Trigonal Cr3Zn3O8 from first principles

Cr3Zn3O8 was derived from Mo3Zn3O8 (C2/m) by replacing Mo by Cr.

The geometry is from r2SCAN (VASP, 520 eV cutoff) under symmetry constraints. Values from PBEsol (VASP) follow a separate relaxation.

Computing times, on virtual CPUs of a shared Intel Xeon server
Method | k-points | One run
r2SCAN (VASP) | 7×7×7 | 5.4 min on 16 CPUs
PBEsol (VASP) | 7×7×7 | 3.7 min on 4 CPUs
HSE06 (VASP) | 4×4×4 | 51 min on 16 CPUs
One run is the wall time to compute the 14-atom cell from scratch, at fixed geometry with those k-points, plus any analysis of its bands, orbitals and charges, which differs between methods.

The density of states is a broadened average over interpolated bands, and can be 20% or more from the value at the Fermi level itself. Bulk Cr3Zn3O8 was computed with parallel spins. At its relaxed geometry under PBEsol, one antiparallel start ends about 20 meV per magnetic atom higher, and no other order was tried.

Property | r2SCAN | PBEsol
Formation energy (eV/atom) | −2.066 | −1.799
Spin moment per atom (μB) | 0.57 | 0.57
Volume per atom (Å³) | 10.39 | 10.28
Density of states within 0.4 eV of E_F (states/eV per atom) | 0.31 | 0.48

It has no band gap in r2SCAN, and the states at the Fermi level are mainly Cr d and O p. The machine-learned potential PET-OMat-S has no result, as it relaxes the parent to another structure. PBEsol+DMFT in the program w2dynamics has no result, as its self-consistent loop didn't settle.

The crystal is trigonal (R-3m). Its primitive cell in extended XYZ format, in Å:
14
Lattice="1.7042 4.8204 -2.9518 1.7042 4.8204 2.9518 3.4084 -4.8204 0" pbc="T T T"
O 1.579 1.348 0
O 5.238 3.473 0
O 3.408 -1.351 0
O 3.408 6.171 0
O 4.323 1.348 -1.584
O 2.494 3.473 1.584
O 2.494 3.473 -1.584
O 4.323 1.348 1.584
Zn 0 0 0
Zn 3.408 0.646 0
Zn 3.408 4.174 0
Cr 1.704 -2.41 0
Cr 0.852 2.41 1.476
Cr 0.852 2.41 -1.476